AuCu4Ni2 (P-1)

AuCu4Ni2 was modelled from PtNi6 (R-3; itself made from Ni by substitution) by replacing 66.7% of the Ni by Cu in an ordered pattern, then replacing Pt by Au.

Method
Structure relaxed by r2SCAN in our DFT code. Relaxed separately: the hybrid HSE06 (our DFT code) and PBEsol (our DFT code).

Computing times, on virtual CPUs of a shared AMD EPYC server
Method | k-points | One run
r2SCAN (our DFT code) | 9×9×9 | 1.9 min on 2 CPUs
r2SCAN (GPAW) | 9×9×9 | not given
PBEsol (our DFT code) | 9×9×9 | 2.2 min on 1 CPU
SCAN+rVV10 (VASP) | 9×9×9 | not given
r2SCAN (our DFT code, second run) | 9×9×9 | 64 s on 2 CPUs
HSE06 (our DFT code) | 7×7×7 | 74 s on 6 CPUs
PBEsol+DMFT (w2dynamics) | 8×8×8 | not given
One run is the wall time to compute the 7-atom cell from scratch, at fixed geometry with those k-points, plus any analysis of its bands, orbitals and charges, which differs between methods. DMFT's k-points and times are for primitive cells, which can have fewer atoms, and one run covers its bands and all the iterations of its loop.

The properties listed below are for a state with no moment on Ni. HSE06 tends to make a metal's bands too wide and its moments too large, so a GGA is often nearer to measurement. The density of states is a broadened average over interpolated bands, and can be 20% or more from the value at the Fermi level itself.

Structure
The crystal is triclinic (P-1). Its primitive cell in extended XYZ format, in Å:
7
Lattice="3.3924 1.9616 2.1139 -3.3943 1.9685 2.1105 0.005 -3.9165 2.0994" pbc="T T T"
Cu -0.516 2.549 3.233
Cu 0.519 -2.536 3.09
Cu -1.951 -1.709 3.2
Cu 1.954 1.723 3.123
Ni 2.456 -0.815 3.187
Ni -2.453 0.829 3.137
Au 0.002 0.007 3.162

Properties
Property | Method and value
Formation energy (eV/atom) | r2SCAN gives 0.040, HSE06 gives 0.070, PBEsol gives 0.016
Volume per atom (Å³) | r2SCAN gives 12.02, HSE06 gives 12.32, PBEsol gives 11.87
Bulk modulus (GPa) | PBEsol gives 186
Density of states at E_F (states/eV per atom) | r2SCAN gives 0.50, HSE06 gives 0.30, PBEsol gives 0.53
Shear modulus (GPa) | PBEsol gives 59
Debye temperature from elasticity (K) | PBEsol gives 334

It has no band gap in r2SCAN, and the states at the Fermi level are mainly Ni d. It has none in HSE06 either. The force field EAM disagrees on the bulk modulus, giving 103 GPa. Dynamical mean-field theory (PBEsol+DMFT in w2dynamics; U = 8.5 eV and J = 0.93 eV on Ni d) describes the paramagnet at 600 K. Such results depend on U and J. The paramagnet is a Fermi liquid. It has a mass enhancement of 1.6 and no large unscreened d moment.

Stability
At 0 K, PBEsol finds no imaginary vibration at the zone centre. In r2SCAN it is unstable against its elements.